Relaxed structures: BeS

Hydrostatic pressure was applied to BeS. The atoms and the lattice relaxed at each pressure.

BeS (F-43m), relaxed in revPBE (Quantum ESPRESSO):
{"group": "F-43m", "cell": {"a": 4.91}, "sites": [["Be", "4a", 0, 0, 0], ["S", "4d", 0.25, 0.25, 0.75]]}

BeS (F-43m), at 3 GPa, relaxed in PBEsol (GPAW):
{"group": "F-43m", "cell": {"a": 4.804}, "sites": [["Be", "4a", 0, 0, 0], ["S", "4d", 0.25, 0.25, 0.75]]}

BeS (F-43m), at 3 GPa, relaxed in revPBE (Quantum ESPRESSO):
{"group": "F-43m", "cell": {"a": 4.858}, "sites": [["Be", "4a", 0, 0, 0], ["S", "4d", 0.25, 0.25, 0.75]]}

BeS (F-43m), at 6 GPa, relaxed in PBEsol (GPAW):
{"group": "F-43m", "cell": {"a": 4.762}, "sites": [["Be", "4a", 0, 0, 0], ["S", "4d", 0.25, 0.25, 0.75]]}

BeS (F-43m), at 6 GPa, relaxed in revPBE (Quantum ESPRESSO):
{"group": "F-43m", "cell": {"a": 4.812}, "sites": [["Be", "4a", 0, 0, 0], ["S", "4d", 0.25, 0.25, 0.75]]}

BeS (F-43m), at 9 GPa, relaxed in PBEsol (GPAW):
{"group": "F-43m", "cell": {"a": 4.724}, "sites": [["Be", "4a", 0, 0, 0], ["S", "4d", 0.25, 0.25, 0.75]]}

BeS (F-43m), at 9 GPa, relaxed in revPBE (Quantum ESPRESSO):
{"group": "F-43m", "cell": {"a": 4.771}, "sites": [["Be", "4a", 0, 0, 0], ["S", "4d", 0.25, 0.25, 0.75]]}

BeS (F-43m), at 12 GPa, relaxed in PBEsol (GPAW):
{"group": "F-43m", "cell": {"a": 4.689}, "sites": [["Be", "4a", 0, 0, 0], ["S", "4d", 0.25, 0.25, 0.75]]}

BeS (F-43m), at 12 GPa, relaxed in revPBE (Quantum ESPRESSO):
{"group": "F-43m", "cell": {"a": 4.733}, "sites": [["Be", "4a", 0, 0, 0], ["S", "4d", 0.25, 0.25, 0.75]]}
